Relaxed structures: TiMo3S2Se6

In TiMo3S2Se6, one Mo atom in 12 (site 2 of 3) was replaced by Cr, Ta or Bi. All runs used one cell of 48 atoms, in which the atoms and the lattice relaxed.

TiMo3S2Se6 (P3m1), relaxed in r2SCAN+rVV10 (our DFT code):
{"group": "P3m1", "cell": {"a": 3.31, "c": 25.678}, "sites": [["Mo", "1a", 0, 0, 0.3785], ["Mo", "1a", 0, 0, 0.8788], ["Mo", "1c", "2/3", "1/3", 0.1233], ["S", "1c", "2/3", "1/3", 0.4368], ["S", "1c", "2/3", "1/3", 0.9371], ["Se", "1a", 0, 0, 0.0588], ["Se", "1a", 0, 0, 0.1877], ["Se", "1a", 0, 0, 0.5599], ["Se", "1a", 0, 0, 0.688], ["Se", "1c", "2/3", "1/3", 0.3135], ["Se", "1c", "2/3", "1/3", 0.8138], ["Ti", "1c", "2/3", "1/3", 0.6238]]}

TiMo3S2Se6 (P3m1), relaxed in rVV10 (our DFT code):
{"group": "P3m1", "cell": {"a": 3.357, "c": 25.701}, "sites": [["Mo", "1a", 0, 0, 0.3789], ["Mo", "1a", 0, 0, 0.879], ["Mo", "1c", "2/3", "1/3", 0.1231], ["S", "1c", "2/3", "1/3", 0.4378], ["S", "1c", "2/3", "1/3", 0.9379], ["Se", "1a", 0, 0, 0.0575], ["Se", "1a", 0, 0, 0.1887], ["Se", "1a", 0, 0, 0.559], ["Se", "1a", 0, 0, 0.6889], ["Se", "1c", "2/3", "1/3", 0.3127], ["Se", "1c", "2/3", "1/3", 0.8127], ["Ti", "1c", "2/3", "1/3", 0.6237]]}

TiMo3S2Se6 (P3m1), relaxed in BEEF-vdW (VASP):
{"group": "P3m1", "cell": {"a": 3.338, "c": 27.368}, "sites": [["Mo", "1b", "1/3", "2/3", 0.1219], ["Mo", "1b", "1/3", "2/3", 0.6211], ["Mo", "1c", "2/3", "1/3", 0.8764], ["S", "1c", "2/3", "1/3", 0.0669], ["S", "1c", "2/3", "1/3", 0.5661], ["Se", "1b", "1/3", "2/3", 0.3152], ["Se", "1b", "1/3", "2/3", 0.4369], ["Se", "1b", "1/3", "2/3", 0.8152], ["Se", "1b", "1/3", "2/3", 0.9376], ["Se", "1c", "2/3", "1/3", 0.1836], ["Se", "1c", "2/3", "1/3", 0.6828], ["Ti", "1c", "2/3", "1/3", 0.3762]]}

Cr substituting for Mo (site 2 of 3) in TiMo3S2Se6 (P3m1), 1 in 12, relaxed in r2SCAN+rVV10 (our DFT code):
{"group": "P3m1", "cell": {"a": 6.609, "c": 25.651}, "sites": [["Cr", "1a", 0, 0, 0.1233], ["Mo", "1c", "2/3", "1/3", 0.3778], ["Mo", "1c", "2/3", "1/3", 0.8795], ["Mo", "3d", 0.1667, 0.3333, 0.8794], ["Mo", "3d", 0.1667, 0.3333, 0.3779], ["Mo", "3d", 0.5009, 0.0019, 0.1233], ["S", "1a", 0, 0, 0.4364], ["S", "1a", 0, 0, 0.9377], ["S", "3d", 0.0003, 0.5001, 0.9379], ["S", "3d", 0.5001, 0.0002, 0.4364], ["Se", "1a", 0, 0, 0.3129], ["Se", "1a", 0, 0, 0.8142], ["Se", "1c", "2/3", "1/3", 0.0583], ["Se", "1c", "2/3", "1/3", 0.1882], ["Se", "1c", "2/3", "1/3", 0.5598], ["Se", "1c", "2/3", "1/3", 0.6881], ["Se", "3d", 0.0003, 0.5002, 0.3128], ["Se", "3d", 0.1618, 0.3235, 0.0605], ["Se", "3d", 0.1618, 0.3236, 0.186], ["Se", "3d", 0.1667, 0.3333, 0.5598], ["Se", "3d", 0.1667, 0.3334, 0.6881], ["Se", "3d", 0.5001, 0.0001, 0.8143], ["Ti", "1a", 0, 0, 0.6238], ["Ti", "3d", 0.5, 0, 0.6237]]}

Cr substituting for Mo (site 2 of 3) in TiMo3S2Se6 (P3m1), 1 in 12, relaxed in rVV10 (our DFT code):
{"group": "P3m1", "cell": {"a": 6.704, "c": 25.664}, "sites": [["Cr", "1a", 0, 0, 0.1231], ["Mo", "1c", "2/3", "1/3", 0.3784], ["Mo", "1c", "2/3", "1/3", 0.8795], ["Mo", "3d", 0.1667, 0.3333, 0.8794], ["Mo", "3d", 0.1667, 0.3333, 0.3785], ["Mo", "3d", 0.501, 0.0019, 0.1231], ["S", "1a", 0, 0, 0.4376], ["S", "1a", 0, 0, 0.9383], ["S", "3d", 0.0003, 0.5002, 0.9385], ["S", "3d", 0.5001, 0.0002, 0.4375], ["Se", "1a", 0, 0, 0.3122], ["Se", "1a", 0, 0, 0.813], ["Se", "1c", "2/3", "1/3", 0.0569], ["Se", "1c", "2/3", "1/3", 0.1892], ["Se", "1c", "2/3", "1/3", 0.5589], ["Se", "1c", "2/3", "1/3", 0.6891], ["Se", "3d", 0.0004, 0.5002, 0.3121], ["Se", "3d", 0.1619, 0.3238, 0.0591], ["Se", "3d", 0.1619, 0.3239, 0.187], ["Se", "3d", 0.1667, 0.3333, 0.5589], ["Se", "3d", 0.1667, 0.3333, 0.6891], ["Se", "3d", 0.5001, 0.0001, 0.8131], ["Ti", "1a", 0, 0, 0.6238], ["Ti", "3d", 0.5, 0, 0.6238]]}

Cr substituting for Mo (site 2 of 3) in TiMo3S2Se6 (P3m1), 1 in 12, relaxed in BEEF-vdW (VASP):
{"group": "P3m1", "cell": {"a": 6.665, "c": 27.332}, "sites": [["Cr", "1a", 0, 0, 0.1222], ["Mo", "1c", "2/3", "1/3", 0.3785], ["Mo", "1c", "2/3", "1/3", 0.8782], ["Mo", "3d", 0.1667, 0.3333, 0.8781], ["Mo", "3d", 0.1667, 0.3333, 0.3785], ["Mo", "3d", 0.501, 0.0021, 0.1222], ["S", "1a", 0, 0, 0.4337], ["S", "1a", 0, 0, 0.9332], ["S", "3d", 0.0002, 0.5001, 0.9333], ["S", "3d", 0.5, 0.0001, 0.4337], ["Se", "1a", 0, 0, 0.3167], ["Se", "1a", 0, 0, 0.8162], ["Se", "1c", "2/3", "1/3", 0.0604], ["Se", "1c", "2/3", "1/3", 0.184], ["Se", "1c", "2/3", "1/3", 0.5648], ["Se", "1c", "2/3", "1/3", 0.6867], ["Se", "3d", 0.0001, 0.5001, 0.3167], ["Se", "3d", 0.1619, 0.3238, 0.0626], ["Se", "3d", 0.1619, 0.3238, 0.1818], ["Se", "3d", 0.1666, 0.3332, 0.6867], ["Se", "3d", 0.1667, 0.3334, 0.5647], ["Se", "3d", 0.5, 0.0001, 0.8163], ["Ti", "1a", 0, 0, 0.6255], ["Ti", "3d", 0, 0.5, 0.6256]]}

Ta substituting for Mo (site 2 of 3) in TiMo3S2Se6 (P3m1), 1 in 12, relaxed in r2SCAN+rVV10 (our DFT code):
{"group": "P3m1", "cell": {"a": 6.643, "c": 25.58}, "sites": [["Mo", "1c", "2/3", "1/3", 0.3779], ["Mo", "1c", "2/3", "1/3", 0.8795], ["Mo", "3d", 0.1667, 0.3334, 0.3779], ["Mo", "3d", 0.1667, 0.3334, 0.8794], ["Mo", "3d", 0.5, 0.0001, 0.1233], ["S", "1a", 0, 0, 0.4363], ["S", "1a", 0, 0, 0.9377], ["S", "3d", 0, 0.5, 0.4363], ["S", "3d", 0.0002, 0.5001, 0.9378], ["Se", "1a", 0, 0, 0.3128], ["Se", "1a", 0, 0, 0.8143], ["Se", "1c", "2/3", "1/3", 0.059], ["Se", "1c", "2/3", "1/3", 0.1877], ["Se", "1c", "2/3", "1/3", 0.5597], ["Se", "1c", "2/3", "1/3", 0.688], ["Se", "3d", 0.1667, 0.3333, 0.5597], ["Se", "3d", 0.1667, 0.3333, 0.688], ["Se", "3d", 0.1683, 0.3367, 0.0583], ["Se", "3d", 0.1684, 0.3368, 0.1885], ["Se", "3d", 0.5, 0, 0.3128], ["Se", "3d", 0.5, 0.0001, 0.8143], ["Ta", "1a", 0, 0, 0.1233], ["Ti", "1a", 0, 0, 0.6237], ["Ti", "3d", 0, 0.5, 0.6236]]}

Ta substituting for Mo (site 2 of 3) in TiMo3S2Se6 (P3m1), 1 in 12, relaxed in rVV10 (our DFT code):
{"group": "P3m1", "cell": {"a": 6.737, "c": 25.631}, "sites": [["Mo", "1c", "2/3", "1/3", 0.3788], ["Mo", "1c", "2/3", "1/3", 0.8792], ["Mo", "3d", 0.1667, 0.3334, 0.8792], ["Mo", "3d", 0.1667, 0.3334, 0.3788], ["Mo", "3d", 0.5, 0, 0.1231], ["S", "1a", 0, 0, 0.4377], ["S", "1a", 0, 0, 0.938], ["S", "3d", 0, 0.5, 0.4377], ["S", "3d", 0.0002, 0.5001, 0.938], ["Se", "1a", 0, 0, 0.3125], ["Se", "1a", 0, 0, 0.8128], ["Se", "1c", "2/3", "1/3", 0.0577], ["Se", "1c", "2/3", "1/3", 0.1886], ["Se", "1c", "2/3", "1/3", 0.5588], ["Se", "1c", "2/3", "1/3", 0.6889], ["Se", "3d", "1/6", 0.3333, 0.5588], ["Se", "3d", "1/6", 0.3333, 0.6889], ["Se", "3d", 0.1683, 0.3366, 0.057], ["Se", "3d", 0.1684, 0.3367, 0.1895], ["Se", "3d", 0.5, 0, 0.3126], ["Se", "3d", 0.5, 0.0001, 0.8129], ["Ta", "1a", 0, 0, 0.1231], ["Ti", "1a", 0, 0, 0.6236], ["Ti", "3d", 0.5, 0, 0.6236]]}

Ta substituting for Mo (site 2 of 3) in TiMo3S2Se6 (P3m1), 1 in 12, relaxed in BEEF-vdW (VASP):
{"group": "P3m1", "cell": {"a": 6.698, "c": 27.181}, "sites": [["Mo", "1c", "2/3", "1/3", 0.3779], ["Mo", "1c", "2/3", "1/3", 0.8783], ["Mo", "3d", 0.1667, 0.3333, 0.3779], ["Mo", "3d", 0.1667, 0.3333, 0.8783], ["Mo", "3d", 0.5001, 0.0001, 0.1226], ["S", "1a", 0, 0, 0.4332], ["S", "1a", 0, 0, 0.9334], ["S", "3d", 0, 0.5, 0.4332], ["S", "3d", 0.0001, 0.5001, 0.9334], ["Se", "1a", 0, 0, 0.3159], ["Se", "1a", 0, 0, 0.8162], ["Se", "1c", "2/3", "1/3", 0.0612], ["Se", "1c", "2/3", "1/3", 0.1841], ["Se", "1c", "2/3", "1/3", 0.5647], ["Se", "1c", "2/3", "1/3", 0.6869], ["Se", "3d", 0, 0.5, 0.3159], ["Se", "3d", 0.1666, 0.3332, 0.6868], ["Se", "3d", 0.1667, 0.3335, 0.5646], ["Se", "3d", 0.1683, 0.3367, 0.0606], ["Se", "3d", 0.1684, 0.3368, 0.1848], ["Se", "3d", 0.5, 0, 0.8162], ["Ta", "1a", 0, 0, 0.1226], ["Ti", "1a", 0, 0, 0.6255], ["Ti", "3d", 0, 0.5, 0.6256]]}

Bi substituting for Mo (site 2 of 3) in TiMo3S2Se6 (P3m1), 1 in 12, relaxed in r2SCAN+rVV10 (our DFT code):
{"group": "P3m1", "cell": {"a": 6.714, "c": 25.572}, "sites": [["Bi", "1a", 0, 0, 0.1231], ["Mo", "1c", "2/3", "1/3", 0.3791], ["Mo", "1c", "2/3", "1/3", 0.8782], ["Mo", "3d", 0.0105, 0.5053, 0.1233], ["Mo", "3d", 0.1667, 0.3334, 0.8783], ["Mo", "3d", 0.1667, 0.3334, 0.3789], ["S", "1a", 0, 0, 0.437], ["S", "1a", 0, 0, 0.9362], ["S", "3d", 0.0002, 0.5001, 0.437], ["S", "3d", 0.5001, 0.0001, 0.9362], ["Se", "1a", 0, 0, 0.3143], ["Se", "1a", 0, 0, 0.8135], ["Se", "1c", "2/3", "1/3", 0.0613], ["Se", "1c", "2/3", "1/3", 0.1854], ["Se", "1c", "2/3", "1/3", 0.5601], ["Se", "1c", "2/3", "1/3", 0.6877], ["Se", "3d", 0, 0.5, 0.8135], ["Se", "3d", 0.1666, 0.3332, 0.5602], ["Se", "3d", 0.1667, 0.3335, 0.6878], ["Se", "3d", 0.181, 0.362, 0.1919], ["Se", "3d", 0.1813, 0.3626, 0.0547], ["Se", "3d", 0.5002, 0.0005, 0.3143], ["Ti", "1a", 0, 0, 0.6239], ["Ti", "3d", 0.5, 0, 0.6238]]}

Bi substituting for Mo (site 2 of 3) in TiMo3S2Se6 (P3m1), 1 in 12, relaxed in rVV10 (our DFT code):
{"group": "P3m1", "cell": {"a": 6.804, "c": 25.643}, "sites": [["Bi", "1a", 0, 0, 0.1229], ["Mo", "1c", "2/3", "1/3", 0.3803], ["Mo", "1c", "2/3", "1/3", 0.8778], ["Mo", "3d", 0.0111, 0.5055, 0.123], ["Mo", "3d", 0.1667, 0.3334, 0.8778], ["Mo", "3d", 0.1667, 0.3334, 0.3799], ["S", "1a", 0, 0, 0.4385], ["S", "1a", 0, 0, 0.9364], ["S", "3d", 0.0004, 0.5002, 0.4386], ["S", "3d", 0.5002, 0.0004, 0.9362], ["Se", "1a", 0, 0, 0.3141], ["Se", "1a", 0, 0, 0.812], ["Se", "1c", "2/3", "1/3", 0.06], ["Se", "1c", "2/3", "1/3", 0.186], ["Se", "1c", "2/3", "1/3", 0.5595], ["Se", "1c", "2/3", "1/3", 0.6887], ["Se", "3d", 0.0001, 0.5001, 0.8119], ["Se", "3d", 0.1667, 0.3333, 0.5595], ["Se", "3d", 0.1667, 0.3333, 0.6887], ["Se", "3d", 0.1821, 0.3643, 0.1935], ["Se", "3d", 0.1824, 0.3649, 0.0526], ["Se", "3d", 0.5005, 0.0009, 0.3143], ["Ti", "1a", 0, 0, 0.6238], ["Ti", "3d", 0, 0.5, 0.6238]]}

Bi substituting for Mo (site 2 of 3) in TiMo3S2Se6 (P3m1), 1 in 12, relaxed in BEEF-vdW (VASP):
{"group": "P3m1", "cell": {"a": 6.758, "c": 27.346}, "sites": [["Bi", "1a", 0, 0, 0.1222], ["Mo", "1c", "2/3", "1/3", 0.3791], ["Mo", "1c", "2/3", "1/3", 0.8775], ["Mo", "3d", 0.0109, 0.5054, 0.1223], ["Mo", "3d", 0.1667, 0.3334, 0.379], ["Mo", "3d", 0.1667, 0.3334, 0.8776], ["S", "1a", 0, 0, 0.4336], ["S", "1a", 0, 0, 0.9321], ["S", "3d", 0.0002, 0.5001, 0.4337], ["S", "3d", 0.5001, 0.0003, 0.9321], ["Se", "1a", 0, 0, 0.3177], ["Se", "1a", 0, 0, 0.8162], ["Se", "1c", "2/3", "1/3", 0.0636], ["Se", "1c", "2/3", "1/3", 0.1809], ["Se", "1c", "2/3", "1/3", 0.5652], ["Se", "1c", "2/3", "1/3", 0.6862], ["Se", "3d", 0.0001, 0.5001, 0.8162], ["Se", "3d", 0.1666, 0.3333, 0.6862], ["Se", "3d", 0.1667, 0.3334, 0.5652], ["Se", "3d", 0.1834, 0.3668, 0.1885], ["Se", "3d", 0.1837, 0.3674, 0.0561], ["Se", "3d", 0.5002, 0.0004, 0.3178], ["Ti", "1a", 0, 0, 0.6255], ["Ti", "3d", 0, 0.5, 0.6256]]}
